Relaxed structures: Pt2Ni2GeSi

In Pt2Ni2GeSi, one Ni atom in 8 was replaced by Co or Pd. All runs used one cell of 24 atoms, in which the atoms and the lattice relaxed.

Pt2Ni2GeSi (P4mm), relaxed in r2SCAN+rVV10:
{"group": "P4mm", "cell": {"a": 3.58, "c": 6.079}, "sites": [["Ge", "1a", 0, 0, 0.2538], ["Ni", "2c", 0, 0.5, 0.0003], ["Pt", "1a", 0, 0, 0.6553], ["Pt", "1b", 0.5, 0.5, 0.379], ["Si", "1b", 0.5, 0.5, 0.7644]]}

Co substituting for Ni in Pt2Ni2GeSi (P4mm), 1 in 8, relaxed in r2SCAN:
{"group": "Imm2", "cell": {"a": 7.164, "b": 7.185, "c": 12.209}, "sites": [["Co", "2b", 0, 0.5, 0.5001], ["Ge", "4d", 0, 0.2527, 0.8729], ["Ge", "4d", 0, 0.2546, 0.3746], ["Ni", "2a", 0, 0, 0.499], ["Ni", "2a", 0, 0, 0.9997], ["Ni", "2b", 0, 0.5, 0.0006], ["Ni", "8e", 0.2481, 0.2523, 0.0003], ["Pt", "4c", 0.2462, 0, 0.8104], ["Pt", "4c", 0.2473, 0, 0.3092], ["Pt", "4d", 0, 0.2466, 0.6721], ["Pt", "4d", 0, 0.2484, 0.1731], ["Si", "4c", 0.2461, 0.5, 0.6161], ["Si", "4c", 0.2491, 0.5, 0.1183]]}

Co substituting for Ni in Pt2Ni2GeSi (P4mm), 1 in 8, relaxed in PBEsol:
{"group": "Imm2", "cell": {"a": 7.127, "b": 7.15, "c": 12.204}, "sites": [["Co", "2b", 0, 0.5, 0.4999], ["Ge", "4d", 0, 0.2529, 0.8726], ["Ge", "4d", 0, 0.2546, 0.3743], ["Ni", "2a", 0, 0, 0.4989], ["Ni", "2a", 0, 0, 0.9993], ["Ni", "2b", 0, 0.5, 0.0005], ["Ni", "8e", 0.2481, 0.2523, 0.0001], ["Pt", "4c", 0.2462, 0, 0.8107], ["Pt", "4c", 0.2469, 0, 0.3094], ["Pt", "4d", 0, 0.2468, 0.6722], ["Pt", "4d", 0, 0.2482, 0.1731], ["Si", "4c", 0.2461, 0.5, 0.6163], ["Si", "4c", 0.2491, 0.5, 0.1186]]}

Co substituting for Ni in Pt2Ni2GeSi (P4mm), 1 in 8, relaxed in r2SCAN+rVV10:
{"group": "Imm2", "cell": {"a": 7.138, "b": 7.158, "c": 12.181}, "sites": [["Co", "2a", 0, 0, 0.5], ["Ge", "4d", 0, 0.2455, 0.3745], ["Ge", "4d", 0, 0.2473, 0.8728], ["Ni", "2a", 0, 0, 0.0004], ["Ni", "2b", 0, 0.5, 0.4989], ["Ni", "2b", 0, 0.5, 0.9995], ["Ni", "8e", 0.2481, 0.2477, 0.0002], ["Pt", "4c", 0.2462, 0.5, 0.8106], ["Pt", "4c", 0.2473, 0.5, 0.3094], ["Pt", "4d", 0, 0.2517, 0.1731], ["Pt", "4d", 0, 0.2534, 0.6722], ["Si", "4c", 0.2462, 0, 0.6162], ["Si", "4c", 0.2491, 0, 0.1183]]}

Co substituting for Ni in Pt2Ni2GeSi (P4mm), 1 in 8, relaxed in HSE06:
{"group": "Imm2", "cell": {"a": 7.124, "b": 7.146, "c": 12.215}, "sites": [["Co", "2a", 0, 0, 0.5005], ["Ge", "4d", 0, 0.2444, 0.3756], ["Ge", "4d", 0, 0.2473, 0.8737], ["Ni", "2a", 0, 0, 0.0004], ["Ni", "2b", 0, 0.5, 0.4987], ["Ni", "2b", 0, 0.5, 0], ["Ni", "8e", 0.248, 0.2476, 0.0003], ["Pt", "4c", 0.2457, 0.5, 0.8093], ["Pt", "4c", 0.2473, 0.5, 0.3082], ["Pt", "4d", 0, 0.2513, 0.1742], ["Pt", "4d", 0, 0.2534, 0.6731], ["Si", "4c", 0.2453, 0, 0.615], ["Si", "4c", 0.2491, 0, 0.1173]]}

Pd substituting for Ni in Pt2Ni2GeSi (P4mm), 1 in 8, relaxed in r2SCAN:
{"group": "Imm2", "cell": {"a": 7.212, "b": 7.239, "c": 12.275}, "sites": [["Ge", "4d", 0, 0.2504, 0.8732], ["Ge", "4d", 0, 0.2613, 0.3707], ["Ni", "2a", 0, 0, 0.0003], ["Ni", "2b", 0, 0.5, 0.5018], ["Ni", "2b", 0, 0.5, 0.9983], ["Ni", "8e", 0.2461, 0.245, 0.0006], ["Pd", "2a", 0, 0, 0.4981], ["Pt", "4c", 0.2461, 0, 0.8095], ["Pt", "4c", 0.2491, 0.5, 0.809], ["Pt", "4d", 0, 0.2488, 0.1723], ["Pt", "4d", 0, 0.2555, 0.6743], ["Si", "4c", 0.2414, 0.5, 0.1192], ["Si", "4c", 0.2497, 0, 0.1184]]}

Pd substituting for Ni in Pt2Ni2GeSi (P4mm), 1 in 8, relaxed in PBEsol:
{"group": "Imm2", "cell": {"a": 7.174, "b": 7.199, "c": 12.27}, "sites": [["Ge", "4d", 0, 0.2386, 0.3706], ["Ge", "4d", 0, 0.2491, 0.8729], ["Ni", "2a", 0, 0, 0.5019], ["Ni", "2a", 0, 0, 0.9984], ["Ni", "2b", 0, 0.5, 0.9998], ["Ni", "8e", 0.2461, 0.2549, 0.0003], ["Pd", "2b", 0, 0.5, 0.4978], ["Pt", "4c", 0.2456, 0.5, 0.8098], ["Pt", "4c", 0.2496, 0, 0.8092], ["Pt", "4d", 0, 0.2453, 0.6742], ["Pt", "4d", 0, 0.2515, 0.1724], ["Si", "4c", 0.2419, 0, 0.1194], ["Si", "4c", 0.2495, 0.5, 0.1186]]}

Pd substituting for Ni in Pt2Ni2GeSi (P4mm), 1 in 8, relaxed in r2SCAN+rVV10:
{"group": "Imm2", "cell": {"a": 7.182, "b": 7.213, "c": 12.249}, "sites": [["Ge", "4d", 0, 0.2506, 0.8731], ["Ge", "4d", 0, 0.2613, 0.3707], ["Ni", "2a", 0, 0, 0], ["Ni", "2b", 0, 0.5, 0.5017], ["Ni", "2b", 0, 0.5, 0.9983], ["Ni", "8e", 0.2461, 0.2451, 0.0004], ["Pd", "2a", 0, 0, 0.498], ["Pt", "4c", 0.2459, 0, 0.8098], ["Pt", "4c", 0.2493, 0.5, 0.8092], ["Pt", "4d", 0, 0.2487, 0.1723], ["Pt", "4d", 0, 0.2552, 0.6743], ["Si", "4c", 0.2415, 0.5, 0.1193], ["Si", "4c", 0.2497, 0, 0.1185]]}

Pd substituting for Ni in Pt2Ni2GeSi (P4mm), 1 in 8, relaxed in HSE06:
{"group": "Imm2", "cell": {"a": 7.175, "b": 7.203, "c": 12.273}, "sites": [["Ge", "4d", 0, 0.2389, 0.3715], ["Ge", "4d", 0, 0.2497, 0.8737], ["Ni", "2a", 0, 0, 0.5018], ["Ni", "2a", 0, 0, 0.9982], ["Ni", "2b", 0, 0.5, 0.0002], ["Ni", "8e", 0.246, 0.255, 0.0005], ["Pd", "2b", 0, 0.5, 0.4982], ["Pt", "4c", 0.2465, 0.5, 0.8086], ["Pt", "4c", 0.2494, 0, 0.8081], ["Pt", "4d", 0, 0.245, 0.6751], ["Pt", "4d", 0, 0.2507, 0.1734], ["Si", "4c", 0.2413, 0, 0.1184], ["Si", "4c", 0.2496, 0.5, 0.1177]]}
